Relaxed structures: In7P2As2Sb3

A uniaxial stress strained In7P2As2Sb3 along [0001]. Positive strain is tensile. Indices refer to the conventional cell of the ordered crystal (R3m). The atoms and the rest of the lattice relaxed, so that the only stress is the imposed one.

In7P2As2Sb3 (R3m), -2.4% uniaxial strain along [0001], relaxed in r2SCAN:
{"group": "R3m", "cell": {"a": 4.441, "c": 74.042}, "sites": [["As", "3a", 0, 0, 0.568], ["As", "3a", 0, 0, 0.8555], ["In", "3a", 0, 0, 0.0397], ["In", "3a", 0, 0, 0.1783], ["In", "3a", 0, 0, 0.3214], ["In", "3a", 0, 0, 0.468], ["In", "3a", 0, 0, 0.6033], ["In", "3a", 0, 0, 0.7498], ["In", "3a", 0, 0, 0.8909], ["P", "3a", 0, 0, 0.1439], ["P", "3a", 0, 0, 0.7155], ["Sb", "3a", 0, 0, 0.0018], ["Sb", "3a", 0, 0, 0.2838], ["Sb", "3a", 0, 0, 0.4302]]}

In7P2As2Sb3 (R3m), -2.4% uniaxial strain along [0001], relaxed in PBEsol:
{"group": "R3m", "cell": {"a": 4.421, "c": 73.657}, "sites": [["As", "3a", 0, 0, 0.5678], ["As", "3a", 0, 0, 0.8552], ["In", "3a", 0, 0, 0.0401], ["In", "3a", 0, 0, 0.1782], ["In", "3a", 0, 0, 0.3214], ["In", "3a", 0, 0, 0.4682], ["In", "3a", 0, 0, 0.6031], ["In", "3a", 0, 0, 0.7498], ["In", "3a", 0, 0, 0.8907], ["P", "3a", 0, 0, 0.1438], ["P", "3a", 0, 0, 0.7155], ["Sb", "3a", 0, 0, 0.002], ["Sb", "3a", 0, 0, 0.2838], ["Sb", "3a", 0, 0, 0.4303]]}

In7P2As2Sb3 (R3m), -2.4% uniaxial strain along [0001], relaxed in HSE06:
{"group": "R3m", "cell": {"a": 4.435, "c": 73.928}, "sites": [["As", "3a", 0, 0, 0.1445], ["As", "3a", 0, 0, 0.4319], ["In", "3a", 0, 0, 0.1091], ["In", "3a", 0, 0, 0.2502], ["In", "3a", 0, 0, 0.3965], ["In", "3a", 0, 0, 0.5321], ["In", "3a", 0, 0, 0.6786], ["In", "3a", 0, 0, 0.8217], ["In", "3a", 0, 0, 0.9604], ["P", "3a", 0, 0, 0.2845], ["P", "3a", 0, 0, 0.8561], ["Sb", "3a", 0, 0, 0.5699], ["Sb", "3a", 0, 0, 0.7162], ["Sb", "3a", 0, 0, 0.9983]]}

In7P2As2Sb3 (R3m), -1.2% uniaxial strain along [0001], relaxed in r2SCAN:
{"group": "R3m", "cell": {"a": 4.428, "c": 74.952}, "sites": [["As", "3a", 0, 0, 0.5681], ["As", "3a", 0, 0, 0.8556], ["In", "3a", 0, 0, 0.0396], ["In", "3a", 0, 0, 0.1782], ["In", "3a", 0, 0, 0.3212], ["In", "3a", 0, 0, 0.4679], ["In", "3a", 0, 0, 0.6031], ["In", "3a", 0, 0, 0.7497], ["In", "3a", 0, 0, 0.8907], ["P", "3a", 0, 0, 0.1441], ["P", "3a", 0, 0, 0.7157], ["Sb", "3a", 0, 0, 0.0019], ["Sb", "3a", 0, 0, 0.2839], ["Sb", "3a", 0, 0, 0.4303]]}

In7P2As2Sb3 (R3m), -1.2% uniaxial strain along [0001], relaxed in PBEsol:
{"group": "R3m", "cell": {"a": 4.407, "c": 74.562}, "sites": [["As", "3a", 0, 0, 0.1446], ["As", "3a", 0, 0, 0.432], ["In", "3a", 0, 0, 0.1094], ["In", "3a", 0, 0, 0.2503], ["In", "3a", 0, 0, 0.397], ["In", "3a", 0, 0, 0.5319], ["In", "3a", 0, 0, 0.6787], ["In", "3a", 0, 0, 0.822], ["In", "3a", 0, 0, 0.9601], ["P", "3a", 0, 0, 0.2844], ["P", "3a", 0, 0, 0.8561], ["Sb", "3a", 0, 0, 0.5696], ["Sb", "3a", 0, 0, 0.716], ["Sb", "3a", 0, 0, 0.9979]]}

In7P2As2Sb3 (R3m), -1.2% uniaxial strain along [0001], relaxed in HSE06:
{"group": "R3m", "cell": {"a": 4.422, "c": 74.837}, "sites": [["As", "3a", 0, 0, 0.1444], ["As", "3a", 0, 0, 0.4317], ["In", "3a", 0, 0, 0.1092], ["In", "3a", 0, 0, 0.2503], ["In", "3a", 0, 0, 0.3966], ["In", "3a", 0, 0, 0.5323], ["In", "3a", 0, 0, 0.6787], ["In", "3a", 0, 0, 0.8218], ["In", "3a", 0, 0, 0.9606], ["P", "3a", 0, 0, 0.2843], ["P", "3a", 0, 0, 0.856], ["Sb", "3a", 0, 0, 0.5698], ["Sb", "3a", 0, 0, 0.7161], ["Sb", "3a", 0, 0, 0.9982]]}

In7P2As2Sb3 (R3m), +1.2% uniaxial strain along [0001], relaxed in r2SCAN:
{"group": "R3m", "cell": {"a": 4.403, "c": 76.773}, "sites": [["As", "3a", 0, 0, 0.1442], ["As", "3a", 0, 0, 0.4316], ["In", "3a", 0, 0, 0.1095], ["In", "3a", 0, 0, 0.2505], ["In", "3a", 0, 0, 0.3971], ["In", "3a", 0, 0, 0.5324], ["In", "3a", 0, 0, 0.679], ["In", "3a", 0, 0, 0.8221], ["In", "3a", 0, 0, 0.9606], ["P", "3a", 0, 0, 0.284], ["P", "3a", 0, 0, 0.8557], ["Sb", "3a", 0, 0, 0.5695], ["Sb", "3a", 0, 0, 0.7159], ["Sb", "3a", 0, 0, 0.9979]]}

In7P2As2Sb3 (R3m), +1.2% uniaxial strain along [0001], relaxed in PBEsol:
{"group": "R3m", "cell": {"a": 4.38, "c": 76.373}, "sites": [["As", "3a", 0, 0, 0.1443], ["As", "3a", 0, 0, 0.4317], ["In", "3a", 0, 0, 0.1096], ["In", "3a", 0, 0, 0.2506], ["In", "3a", 0, 0, 0.3972], ["In", "3a", 0, 0, 0.5322], ["In", "3a", 0, 0, 0.679], ["In", "3a", 0, 0, 0.8222], ["In", "3a", 0, 0, 0.9604], ["P", "3a", 0, 0, 0.2841], ["P", "3a", 0, 0, 0.8558], ["Sb", "3a", 0, 0, 0.5694], ["Sb", "3a", 0, 0, 0.7158], ["Sb", "3a", 0, 0, 0.9977]]}

In7P2As2Sb3 (R3m), +1.2% uniaxial strain along [0001], relaxed in HSE06:
{"group": "R3m", "cell": {"a": 4.398, "c": 76.655}, "sites": [["As", "3a", 0, 0, 0.5686], ["As", "3a", 0, 0, 0.8559], ["In", "3a", 0, 0, 0.0391], ["In", "3a", 0, 0, 0.1779], ["In", "3a", 0, 0, 0.321], ["In", "3a", 0, 0, 0.4674], ["In", "3a", 0, 0, 0.6033], ["In", "3a", 0, 0, 0.7495], ["In", "3a", 0, 0, 0.8907], ["P", "3a", 0, 0, 0.1443], ["P", "3a", 0, 0, 0.7159], ["Sb", "3a", 0, 0, 0.002], ["Sb", "3a", 0, 0, 0.2841], ["Sb", "3a", 0, 0, 0.4304]]}

In7P2As2Sb3 (R3m), +2.4% uniaxial strain along [0001], relaxed in r2SCAN:
{"group": "R3m", "cell": {"a": 4.391, "c": 77.683}, "sites": [["As", "3a", 0, 0, 0.1441], ["As", "3a", 0, 0, 0.4315], ["In", "3a", 0, 0, 0.1096], ["In", "3a", 0, 0, 0.2506], ["In", "3a", 0, 0, 0.3972], ["In", "3a", 0, 0, 0.5325], ["In", "3a", 0, 0, 0.6791], ["In", "3a", 0, 0, 0.8222], ["In", "3a", 0, 0, 0.9607], ["P", "3a", 0, 0, 0.2839], ["P", "3a", 0, 0, 0.8556], ["Sb", "3a", 0, 0, 0.5694], ["Sb", "3a", 0, 0, 0.7158], ["Sb", "3a", 0, 0, 0.9978]]}

In7P2As2Sb3 (R3m), +2.4% uniaxial strain along [0001], relaxed in PBEsol:
{"group": "R3m", "cell": {"a": 4.369, "c": 77.279}, "sites": [["As", "3a", 0, 0, 0.1441], ["As", "3a", 0, 0, 0.4316], ["In", "3a", 0, 0, 0.1097], ["In", "3a", 0, 0, 0.2507], ["In", "3a", 0, 0, 0.3973], ["In", "3a", 0, 0, 0.5324], ["In", "3a", 0, 0, 0.6791], ["In", "3a", 0, 0, 0.8223], ["In", "3a", 0, 0, 0.9605], ["P", "3a", 0, 0, 0.284], ["P", "3a", 0, 0, 0.8557], ["Sb", "3a", 0, 0, 0.5694], ["Sb", "3a", 0, 0, 0.7157], ["Sb", "3a", 0, 0, 0.9976]]}

In7P2As2Sb3 (R3m), +2.4% uniaxial strain along [0001], relaxed in HSE06:
{"group": "R3m", "cell": {"a": 4.387, "c": 77.564}, "sites": [["As", "3a", 0, 0, 0.5686], ["As", "3a", 0, 0, 0.8559], ["In", "3a", 0, 0, 0.0392], ["In", "3a", 0, 0, 0.1778], ["In", "3a", 0, 0, 0.3209], ["In", "3a", 0, 0, 0.4674], ["In", "3a", 0, 0, 0.603], ["In", "3a", 0, 0, 0.7494], ["In", "3a", 0, 0, 0.8905], ["P", "3a", 0, 0, 0.1443], ["P", "3a", 0, 0, 0.7161], ["Sb", "3a", 0, 0, 0.0022], ["Sb", "3a", 0, 0, 0.2842], ["Sb", "3a", 0, 0, 0.4305]]}

In7P2As2Sb3 (R3m), +2.4% uniaxial strain along [0001], other dimensions held, relaxed in r2SCAN:
{"group": "R3m", "cell": {"a": 4.415, "c": 77.683}, "sites": [["As", "3a", 0, 0, 0.5685], ["As", "3a", 0, 0, 0.8559], ["In", "3a", 0, 0, 0.0393], ["In", "3a", 0, 0, 0.1779], ["In", "3a", 0, 0, 0.3209], ["In", "3a", 0, 0, 0.4675], ["In", "3a", 0, 0, 0.6029], ["In", "3a", 0, 0, 0.7494], ["In", "3a", 0, 0, 0.8904], ["P", "3a", 0, 0, 0.1444], ["P", "3a", 0, 0, 0.7161], ["Sb", "3a", 0, 0, 0.0021], ["Sb", "3a", 0, 0, 0.2841], ["Sb", "3a", 0, 0, 0.4305]]}

In7P2As2Sb3 (R3m), +2.4% uniaxial strain along [0001], other dimensions held, relaxed in PBEsol:
{"group": "R3m", "cell": {"a": 4.393, "c": 77.279}, "sites": [["As", "3a", 0, 0, 0.5684], ["As", "3a", 0, 0, 0.8558], ["In", "3a", 0, 0, 0.0396], ["In", "3a", 0, 0, 0.1777], ["In", "3a", 0, 0, 0.321], ["In", "3a", 0, 0, 0.4677], ["In", "3a", 0, 0, 0.6028], ["In", "3a", 0, 0, 0.7494], ["In", "3a", 0, 0, 0.8904], ["P", "3a", 0, 0, 0.1443], ["P", "3a", 0, 0, 0.716], ["Sb", "3a", 0, 0, 0.0023], ["Sb", "3a", 0, 0, 0.2842], ["Sb", "3a", 0, 0, 0.4306]]}

In7P2As2Sb3 (R3m), +2.4% uniaxial strain along [0001], other dimensions held, relaxed in HSE06:
{"group": "R3m", "cell": {"a": 4.409, "c": 77.564}, "sites": [["As", "3a", 0, 0, 0.1441], ["As", "3a", 0, 0, 0.4314], ["In", "3a", 0, 0, 0.1095], ["In", "3a", 0, 0, 0.2506], ["In", "3a", 0, 0, 0.397], ["In", "3a", 0, 0, 0.5325], ["In", "3a", 0, 0, 0.679], ["In", "3a", 0, 0, 0.8222], ["In", "3a", 0, 0, 0.9608], ["P", "3a", 0, 0, 0.284], ["P", "3a", 0, 0, 0.8557], ["Sb", "3a", 0, 0, 0.5696], ["Sb", "3a", 0, 0, 0.7158], ["Sb", "3a", 0, 0, 0.9979]]}
